Relaxed structures: SnGe2SiO8

Biaxial strain was applied to SnGe2SiO8 in the (001) plane. Positive strain is tensile. Indices refer to the conventional cell of the ordered crystal (P2/m). The atoms and the rest of the lattice relaxed, so that the only stress is the imposed one.

SnGe2SiO8 (P2/m), relaxed in PBEsol (VASP):
{"group": "P2/m", "cell": {"a": 4.424, "b": 2.924, "c": 8.988, "beta": 90.2}, "sites": [["Ge", "2m", 0.0011, 0, 0.2685], ["O", "2m", 0.2835, 0, 0.1087], ["O", "2m", 0.3155, 0, 0.588], ["O", "2n", 0.1865, 0.5, 0.8262], ["O", "2n", 0.2091, 0.5, 0.3621], ["Si", "1h", 0.5, 0.5, 0.5], ["Sn", "1e", 0.5, 0.5, 0]]}

SnGe2SiO8 (P2/m), -1% biaxial strain in the (001) plane, relaxed in PBEsol (VASP):
{"group": "P2/m", "cell": {"a": 4.379, "b": 2.895, "c": 9.089, "beta": 90.26}, "sites": [["Ge", "2m", 0.0003, 0, 0.2687], ["O", "2m", 0.2766, 0, 0.1064], ["O", "2m", 0.3117, 0, 0.5857], ["O", "2n", 0.1938, 0.5, 0.8235], ["O", "2n", 0.2122, 0.5, 0.3602], ["Si", "1h", 0.5, 0.5, 0.5], ["Sn", "1e", 0.5, 0.5, 0]]}

SnGe2SiO8 (P2/m), -0.5% biaxial strain in the (001) plane, relaxed in PBEsol (VASP):
{"group": "P2/m", "cell": {"a": 4.401, "b": 2.909, "c": 9.038, "beta": 90.23}, "sites": [["Ge", "2m", 0.0008, 0, 0.2686], ["O", "2m", 0.2802, 0, 0.1076], ["O", "2m", 0.3137, 0, 0.5869], ["O", "2n", 0.1901, 0.5, 0.8249], ["O", "2n", 0.2105, 0.5, 0.3612], ["Si", "1h", 0.5, 0.5, 0.5], ["Sn", "1e", 0.5, 0.5, 0]]}

SnGe2SiO8 (P2/m), +0.5% biaxial strain in the (001) plane, relaxed in PBEsol (VASP):
{"group": "P2/m", "cell": {"a": 4.446, "b": 2.938, "c": 8.937, "beta": 90.17}, "sites": [["Ge", "2m", 0.0015, 0, 0.2684], ["O", "2m", 0.2863, 0, 0.1096], ["O", "2m", 0.3171, 0, 0.589], ["O", "2n", 0.1834, 0.5, 0.8273], ["O", "2n", 0.2079, 0.5, 0.363], ["Si", "1h", 0.5, 0.5, 0.5], ["Sn", "1e", 0.5, 0.5, 0]]}

SnGe2SiO8 (P2/m), +1% biaxial strain in the (001) plane, relaxed in PBEsol (VASP):
{"group": "P2/m", "cell": {"a": 4.468, "b": 2.953, "c": 8.888, "beta": 90.15}, "sites": [["Ge", "2m", 0.0018, 0, 0.2684], ["O", "2m", 0.289, 0, 0.1104], ["O", "2m", 0.3185, 0, 0.59], ["O", "2n", 0.1803, 0.5, 0.8285], ["O", "2n", 0.2069, 0.5, 0.3637], ["Si", "1h", 0.5, 0.5, 0.5], ["Sn", "1e", 0.5, 0.5, 0]]}

SnGe2SiO8 (P2/m), +1% biaxial strain in the (001) plane, other dimensions held, relaxed in PBEsol (VASP):
{"group": "P2/m", "cell": {"a": 4.468, "b": 2.953, "c": 8.987, "beta": 90.21}, "sites": [["Ge", "2m", 0.0017, 0, 0.2685], ["O", "2m", 0.2877, 0, 0.1094], ["O", "2m", 0.3171, 0, 0.5888], ["O", "2n", 0.1819, 0.5, 0.8272], ["O", "2n", 0.2082, 0.5, 0.3629], ["Si", "1h", 0.5, 0.5, 0.5], ["Sn", "1e", 0.5, 0.5, 0]]}
